Relaxed structures: Pt2CoAl3

In Pt2CoAl3, every Pt atom was replaced by Ni or Ag. Each began in the structure of Pt2CoAl3, and the atoms and the lattice relaxed within its symmetry.

Pt2CoAl3 (P4/mmm), relaxed in r2SCAN (VASP):
{"group": "P4/mmm", "cell": {"a": 2.822, "c": 10.034}, "sites": [["Al", "1d", 0.5, 0.5, 0.5], ["Al", "2h", 0.5, 0.5, 0.1432], ["Co", "1a", 0, 0, 0], ["Pt", "2g", 0, 0, 0.3227]]}

Pt2CoAl3 (P4/mmm), relaxed in PBEsol (VASP):
{"group": "P4/mmm", "cell": {"a": 2.817, "c": 10.028}, "sites": [["Al", "1d", 0.5, 0.5, 0.5], ["Al", "2h", 0.5, 0.5, 0.1434], ["Co", "1a", 0, 0, 0], ["Pt", "2g", 0, 0, 0.3231]]}

Pt2CoAl3 (P4/mmm), relaxed in SCAN+rVV10 (VASP):
{"group": "P4/mmm", "cell": {"a": 2.788, "c": 9.953}, "sites": [["Al", "1d", 0.5, 0.5, 0.5], ["Al", "2h", 0.5, 0.5, 0.145], ["Co", "1a", 0, 0, 0], ["Pt", "2g", 0, 0, 0.3225]]}

Pt2CoAl3 (P4/mmm), relaxed in WC (SIESTA):
{"group": "P4/mmm", "cell": {"a": 2.871, "c": 9.769}, "sites": [["Al", "1d", 0.5, 0.5, 0.5], ["Al", "2h", 0.5, 0.5, 0.1439], ["Co", "1a", 0, 0, 0], ["Pt", "2g", 0, 0, 0.3217]]}

Ni2CoAl3 (P4/mmm), relaxed in r2SCAN (VASP):
{"group": "P4/mmm", "cell": {"a": 2.821, "c": 8.721}, "sites": [["Al", "1d", 0.5, 0.5, 0.5], ["Al", "2h", 0.5, 0.5, 0.164], ["Co", "1a", 0, 0, 0], ["Ni", "2g", 0, 0, 0.331]]}

Ni2CoAl3 (P4/mmm), relaxed in SCAN+rVV10 (VASP):
{"group": "P4/mmm", "cell": {"a": 2.807, "c": 8.669}, "sites": [["Al", "1d", 0.5, 0.5, 0.5], ["Al", "2h", 0.5, 0.5, 0.1647], ["Co", "1a", 0, 0, 0], ["Ni", "2g", 0, 0, 0.331]]}

Ni2CoAl3 (P4/mmm), relaxed in WC (SIESTA):
{"group": "P4/mmm", "cell": {"a": 2.837, "c": 8.692}, "sites": [["Al", "1d", 0.5, 0.5, 0.5], ["Al", "2h", 0.5, 0.5, 0.1639], ["Co", "1a", 0, 0, 0], ["Ni", "2g", 0, 0, 0.3318]]}

Ag2CoAl3 (P4/mmm), spin-polarized, relaxed in r2SCAN (VASP):
{"group": "P4/mmm", "cell": {"a": 2.949, "c": 10.014}, "sites": [["Ag", "2g", 0, 0, 0.3169], ["Al", "1d", 0.5, 0.5, 0.5], ["Al", "2h", 0.5, 0.5, 0.1327], ["Co", "1a", 0, 0, 0]]}

Ag2CoAl3 (P4/mmm), spin-polarized, relaxed in PBEsol (VASP):
{"group": "P4/mmm", "cell": {"a": 2.904, "c": 10.21}, "sites": [["Ag", "2g", 0, 0, 0.3184], ["Al", "1d", 0.5, 0.5, 0.5], ["Al", "2h", 0.5, 0.5, 0.1329], ["Co", "1a", 0, 0, 0]]}

Ag2CoAl3 (P4/mmm), spin-polarized, relaxed in SCAN+rVV10 (VASP):
{"group": "P4/mmm", "cell": {"a": 2.957, "c": 9.695}, "sites": [["Ag", "2g", 0, 0, 0.3177], ["Al", "1d", 0.5, 0.5, 0.5], ["Al", "2h", 0.5, 0.5, 0.1363], ["Co", "1a", 0, 0, 0]]}

Ag2CoAl3 (P4/mmm), spin-polarized, relaxed in WC (SIESTA):
{"group": "P4/mmm", "cell": {"a": 2.927, "c": 10.118}, "sites": [["Ag", "2g", 0, 0, 0.3182], ["Al", "1d", 0.5, 0.5, 0.5], ["Al", "2h", 0.5, 0.5, 0.1335], ["Co", "1a", 0, 0, 0]]}

Ni2CoAl3 (P4/mmm), held on the lattice of Pt2CoAl3, relaxed in r2SCAN (VASP):
{"group": "P4/mmm", "cell": {"a": 2.822, "c": 10.034}, "sites": [["Al", "1d", 0.5, 0.5, 0.5], ["Al", "2h", 0.5, 0.5, 0.1581], ["Co", "1a", 0, 0, 0], ["Ni", "2g", 0, 0, 0.3297]]}

Ni2CoAl3 (P4/mmm), held on the lattice of Pt2CoAl3, relaxed in PBEsol (VASP):
{"group": "P4/mmm", "cell": {"a": 2.817, "c": 10.028}, "sites": [["Al", "1d", 0.5, 0.5, 0.5], ["Al", "2h", 0.5, 0.5, 0.1585], ["Co", "1a", 0, 0, 0], ["Ni", "2g", 0, 0, 0.3303]]}

Ni2CoAl3 (P4/mmm), held on the lattice of Pt2CoAl3, relaxed in SCAN+rVV10 (VASP):
{"group": "P4/mmm", "cell": {"a": 2.789, "c": 9.952}, "sites": [["Al", "1d", 0.5, 0.5, 0.5], ["Al", "2h", 0.5, 0.5, 0.159], ["Co", "1a", 0, 0, 0], ["Ni", "2g", 0, 0, 0.3315]]}

Ni2CoAl3 (P4/mmm), held on the lattice of Pt2CoAl3, relaxed in WC (SIESTA):
{"group": "P4/mmm", "cell": {"a": 2.871, "c": 9.769}, "sites": [["Al", "1d", 0.5, 0.5, 0.5], ["Al", "2h", 0.5, 0.5, 0.1601], ["Co", "1a", 0, 0, 0], ["Ni", "2g", 0, 0, 0.3295]]}
